Relaxed structures: FeCoNi

Superlattices of FeCoNi and FeCoPd were built with (0001) interfaces. Each has n planes of Ni and then n of Pd, and n was varied. Each stands free: its atoms and lattice relaxed, so the two kinds of layer share one in-plane lattice. The two pure crystals are given unstrained, in the same structure.

Fe2Co2NiPd (P3m1), 2 + 2 superlattice, spin-polarized, relaxed in PBEsol (VASP):
{"group": "P3m1", "cell": {"a": 2.548, "c": 24.594}, "sites": [["Co", "1b", "1/3", "2/3", 0.1563], ["Co", "1b", "1/3", "2/3", 0.415], ["Co", "1b", "1/3", "2/3", 0.6742], ["Co", "1b", "1/3", "2/3", 0.9155], ["Fe", "1c", "2/3", "1/3", 0.0764], ["Fe", "1c", "2/3", "1/3", 0.3346], ["Fe", "1c", "2/3", "1/3", 0.5932], ["Fe", "1c", "2/3", "1/3", 0.835], ["Ni", "1a", 0, 0, 0.7544], ["Ni", "1a", 0, 0, 0.996], ["Pd", "1a", 0, 0, 0.2455], ["Pd", "1a", 0, 0, 0.504]]}
